Relaxed structures: GaAl2As3

One point defect at a time was put into GaAl2As3: Al vacancy; As vacancy (next to 2 Al and 2 Ga); Li interstitial. The perfect cell has 30 atoms. Its lattice was held, and the atoms relaxed.

A neutral Al vacancy in GaAl2As3 (Imm2), 30-atom cell, relaxed in PBEsol (GPAW):
29
Lattice="6.0324 6.0356 -2.8415 6.0324 -6.0356 2.8415 0 -8.0474 -5.6829" pbc="T T T"
As 6.018 -3.997 -7.11
As 6.037 -0.025 -7.09
Al 8.044 -8.061 -5.67
Al 8.042 -4.007 -5.693
Al 4.015 -3.991 -5.621
As 4.028 -10.035 -4.276
As 4.011 -6.067 -4.264
As 8.045 -6.035 -4.253
As 8.06 -1.986 -4.266
As 8.041 -10.093 -4.236
As 3.872 -2.033 -4.117
Ga 6 -2.012 -2.854
Ga 6.086 2.045 -2.904
Ga 6.03 -10.021 -2.775
Ga 6.045 -6.095 -2.791
Al 10.036 -6.095 -2.785
Al 2.013 -5.954 -2.808
Al 10.097 -2.012 -2.832
As 2.006 -3.777 -1.6
As 2.003 -0.246 -1.593
As 6.043 -4.033 -1.408
As 10.042 -4.035 -1.411
As 6.045 0.015 -1.435
As 10.038 0.027 -1.443
As 6.195 -8.063 -1.266
Al 3.97 -3.986 -0.066
Al 3.956 -0.001 -0.079
Al 8.044 -4.108 0.057
Ga 6.098 -6.028 2.763

A neutral As vacancy (next to 2 Al and 2 Ga) in GaAl2As3 (Imm2), 30-atom cell, spin-polarized, relaxed in PBEsol (GPAW):
29
Lattice="6.0324 6.0356 -2.8415 6.0324 -6.0356 2.8415 0 -8.0474 -5.6829" pbc="T T T"
Ga 6.032 -2.25 -8.27
As 6.032 -0.011 -7.108
Al 4.159 -4.019 -5.827
Al 7.906 -4.019 -5.827
As 4.034 -2.016 -4.356
As 8.03 -2.016 -4.356
As 3.985 -10.068 -4.289
As 8.08 -10.068 -4.289
As 4.044 -5.996 -4.325
As 8.02 -5.996 -4.325
Ga 6.032 -6.042 -2.858
Ga 6.032 -1.983 -2.893
Ga 6.032 -10.059 -2.833
Al 2.001 -5.959 -2.849
Al 10.064 -5.959 -2.849
Al 2.039 -2.05 -2.838
Al 10.026 -2.05 -2.838
Ga 6.032 2.24 -2.572
As 6.032 -8.052 -1.406
As 6.032 -4.013 -1.446
As 1.958 -0.053 -1.38
As 10.106 -0.053 -1.38
As 6.032 0.009 -1.429
As 1.977 -4.005 -1.333
As 10.088 -4.005 -1.333
Al 4.047 -4.061 0.01
Al 8.018 -4.061 0.01
Al 4.015 -0.008 -0.03
Al 8.05 -0.008 -0.03

A neutral Li interstitial in GaAl2As3 (Imm2), 30-atom cell, relaxed in PBEsol (GPAW):
31
Lattice="6.0324 6.0356 -2.8415 6.0324 -6.0356 2.8415 0 -8.0474 -5.6829" pbc="T T T"
As 6.045 -4.016 -7.104
Al 8.047 -8.046 -5.682
Al 4.018 -4.025 -5.74
Al 8.039 -4.028 -5.678
As 8.03 -10.052 -4.273
As 4.011 -6.062 -4.293
As 8.052 -6.038 -4.275
As 12.059 -6.039 -4.264
As 4.011 -1.987 -4.291
As 8.059 -2.022 -4.267
As 4.013 -10.053 -4.249
Al 10.052 -6.004 -2.866
Ga 6.031 -10.065 -2.84
Al 1.979 -6.064 -2.839
Ga 6.065 -6.072 -2.841
Li 4.063 -4.026 -2.849
Al 1.98 -1.982 -2.839
Ga 6.066 -1.98 -2.842
Al 10.052 -2.003 -2.838
Ga 5.987 2.017 -2.821
As 6.021 -8.062 -1.412
As 1.995 -4.023 -1.404
As 6.065 -4.025 -1.381
As 10.045 -4.017 -1.436
As 2.009 0.007 -1.417
As 6.037 0.009 -1.407
As 10.047 -0.009 -1.417
Al 8.085 -4.021 0.027
Al 4.02 -0.039 -0.021
Ga 12.058 0.002 -0.003
Al 4.022 -4.023 0.052
